Tetragonal Ti2VAu3 from first principles

This crystal was derived from Ti2VIr3 (P4/mmm) by replacing Ir by Au.

How was it computed?
We optimised the atoms and lattice with plane-wave PBEsol in our DFT code, keeping the symmetry. For comparison we relaxed it with the hybrid HSE06 (our DFT code).

Computing times, on virtual CPUs of a shared AMD EPYC server
Method | k-points | One run
PBEsol (our DFT code) | 13×13×4 | 37 s on 1 CPU
r2SCAN (our DFT code) | 13×13×4 | 50 s on 1 CPU
mBEEF (VASP) | 13×13×4 | not given
HSE06 (our DFT code) | 11×11×3 | 36 s on 4 CPUs
HISS (our DFT code) | 11×11×3 | 35 s on 4 CPUs
PBEsol+DMFT (w2dynamics) | 16×16×4 | not given
One run is the wall time to compute the 6-atom cell from scratch, at fixed geometry with those k-points, plus any analysis of its bands, orbitals and charges, which differs between methods. DMFT's k-points and times are for primitive cells, which can have fewer atoms, and one run covers its bands and all the iterations of its loop.

PBEsol: This metal's shear constants change too much with the k-mesh or smearing to give. The plasma energy is the unscreened one, from the bands' slopes on the Fermi surface, which was sampled on a fine grid of its own, and not on the k-mesh. It is not the plasmon's energy, which is shifted by transitions between bands. Among metals that have been measured, Drude fits to optical data mostly come within 10% of such values for simple and noble metals. They are up to about 40% lower for transition metals and their compounds, and lower still for strongly correlated ones. The mean over directions is a root mean square. Spin-orbit coupling can matter with Au: in tests on metals with 5d elements, it lowered the plasma energy by 5% typically and 17% at most. The resistivity is only the part that phonons cause in a perfect, ordered crystal, by the Boltzmann equation with harmonic phonons and no thermal expansion. In tests, half of 74 compounds measured 1.1 to 2 times r2SCAN's value, or 1.2 to 2.1 times PBEsol's, in part from their defects. A quarter measured more, carbides often several times as much, and a few about a third less than was computed. Spin-orbit coupling is left out, and can matter with Au: in tests with Ta, W, Re, Ir and Pt, leaving it out put the resistivity 4 to 36% low. The mean over directions is the inverse of the mean conductivity, and is near a polycrystal's value. HSE06 tends to make a metal's bands too wide and its moments too large, so a GGA is often nearer to measurement.

Where are the atoms?
The crystal is tetragonal (P4/mmm). Its primitive cell in fractional coordinates:
a, b, c = 2.818, 2.818, 11.928 Å; α, β, γ = 90°, 90°, 90°
Ti 0 0 0.3311
Ti 0 0 0.6689
V 0 0 0
Au 0.5 0.5 0.5
Au 0.5 0.5 0.161
Au 0.5 0.5 0.839

What is known of its stability?
At 0 K, PBEsol finds no imaginary vibration in a supercell of 300 atoms, though r2SCAN in our DFT code finds an imaginary vibration in a supercell of 300 atoms, which may only come from too few k-points.

What does the calculation predict?
Method | Formation energy (eV/atom) | Volume per atom (Å³) | Resistivity from phonons at 300 K (mean over directions), in μΩ cm | Drude plasma energy (mean over directions), in eV
PBEsol | −0.255 | 15.79 | 22.7 | 5.88
HSE06 | −0.140 | 16.15 | n/a | n/a

It has no band gap in PBEsol, and the states at the Fermi level are mainly Ti d and V d. It has none in HSE06 or HISS either. BLYP in the program VASP disagrees on the volume per atom, giving 17.41 Å³. Dynamical mean-field theory (PBEsol+DMFT in w2dynamics; U = 3.7 eV and J = 0.57 eV on Ti d; U = 4.9 eV and J = 0.64 eV on V d) describes the paramagnet at 600 K. Such results depend on U and J. The paramagnet is a metal whose quasiparticles are damped, so its mass enhancement is rough. It has a mass enhancement of 1.7 and unscreened d moments of up to 1.5 μB.